Computed properties of SrMg2Si2O7 (Imm2)

SrMg2Si2O7 was built from SrMg2Ti2O7 (Imm2) by replacing Ti by Si.

Method
r2SCAN: meta-GGA DFT (our DFT code), gave the structure
HSE06: hybrid DFT (our DFT code), at the r2SCAN geometry
PBEsol: plane-wave DFT (our DFT code), relaxed for itself

Computing times, on virtual CPUs of a shared AMD EPYC server
Method | k-points | One run
r2SCAN (our DFT code) | 7×7×7 | 1.7 min on 1 CPU
PBEsol (our DFT code) | 7×7×7 | 45 s on 1 CPU
r2SCAN+D3(BJ) (our DFT code) | 7×7×7 | 47 s on 1 CPU
HSE06 (our DFT code) | 4×4×4 | 62 s on 1 CPU
DD-RSH-CAM (our DFT code) | 4×4×4 | 2 min on 1 CPU
HSE06+BSE (VASP) | 6×6×6 | not given
One run is the wall time to compute the 12-atom cell from scratch, at fixed geometry with those k-points, plus any analysis of its bands, orbitals and charges, which differs between methods. One run of DD-RSH-CAM (our DFT code) leaves out the run for its permittivity. The time of a method with +BSE in its name includes its semilocal bands and screening, but not the run whose gap it borrows.

The cell's proportions changed by 44% as it relaxed.

Structure
The crystal is orthorhombic, Imm2 (No. 44), with a = 3.660 Å, b = 14.191 Å, c = 5.038 Å. Its sites are O 2b (1/2, 0, 0.384), 4d (0, 0.1127, 0.494), 4d (0, 0.2823, 0.892), 4d (0, 0.3900, 0.357); Mg 4d (0, 0.2600, 0.500); Si 4d (0, 0.3925, 0.031); Sr 2a (0, 0, 0.030).

Stability
At 0 K, r2SCAN finds no imaginary vibration at the zone centre, though the machine-learned potential MACE-MPA-0 finds it unstable, with imaginary vibration at the zone centre (down to 45i cm⁻¹).

Properties
Band gap (eV): r2SCAN gives 4.52, HSE06 gives 5.60, PBEsol gives 3.68
Formation energy (eV/atom): r2SCAN gives −2.972, PBEsol gives −2.815
Volume per atom (Å³): r2SCAN gives 10.90, PBEsol gives 10.91
Mean static permittivity: r2SCAN gives 21.0, PBEsol gives 15.7
Bulk modulus (GPa): PBEsol gives 135
Harmonic-mean electron mass (m_e): r2SCAN gives 0.415, PBEsol gives 0.398

In r2SCAN the gap is indirect; the valence edge is mainly O p; the conduction edge is mainly O s, Mg s and Sr s. The hybrid DD-RSH-CAM in our DFT code disagrees on the band gap, giving 7.83 eV. AK13 in the program VASP disagrees on the harmonic-mean electron mass, giving 0.527 m_e. Excitons were added by the Bethe-Salpeter equation (HSE06+BSE, in VASP), on r2SCAN bands moved rigidly to the gap of HSE06. In tests, such excitons' binding energies lay 10 to 90% above those of published calculations. The ions are held still. In a polar crystal their screening weakens the real binding, at times severalfold if it is well under 1 eV. The equation's k-mesh and limited bands can put its refractive index 5% off, or 10% near the absorption edge. HSE06's gap is often 1 to 3 eV too narrow in a wide-gap crystal, and about 1 eV in a thin film, which puts the excitons too low by as much, and an index up to 15% too high. In HSE06+BSE, the lowest direct exciton's binding energy is 0.66 eV, the lowest bright exciton's energy is 5.57 eV and the mean refractive index at 589 nm is 1.75. The binding energy counts from the smallest direct gap, and that exciton is bright.